Computed properties of CdSnS3 (R3m)

The starting structure is that of Sb2Te3 (R-3m), with Te replaced by S and Sb replaced by equal parts of Cd and Sn in one ordered arrangement.

VASP relaxed the cell in PBE+D3(BJ), with PBE PAW potentials (S, Cd, Sn_d), a 450 eV cutoff, Gaussian smearing of 0.1 eV.

Computing times, on virtual CPUs of a shared server
Method | k-points | One run
PBE+D3(BJ) (VASP) | 11×11×11 | 4 min on 1 CPU
One run is the wall time to compute the 5-atom cell from scratch, at fixed geometry with those k-points, plus any analysis of its bands, orbitals and charges, which differs between methods.

The density of states is a broadened average over interpolated bands, and can be 20% or more from the value at the Fermi level itself. The formation energy's elemental references include the S8 molecule.

The crystal is trigonal (R3m). Its primitive cell in POSCAR format:
CdSnS3
1.0
-3.849 0 0
1.9245 -3.3333 0
1.9245 1.1111 8.4383
S Cd Sn
3 1 1
Direct
0.4242 0.2121 0.6363
0.571 0.7855 0.3564
0.9871 0.9936 0.9807
0.8194 0.4097 0.2291
0.1983 0.5992 0.7975

Property | PBE+D3(BJ)
Formation energy (eV/atom) | −0.425
Volume per atom (Å³) | 21.65
Density of states at E_F (states/eV per atom) | 0.24

It has no band gap in PBE+D3(BJ), and the states at the Fermi level are mainly S p.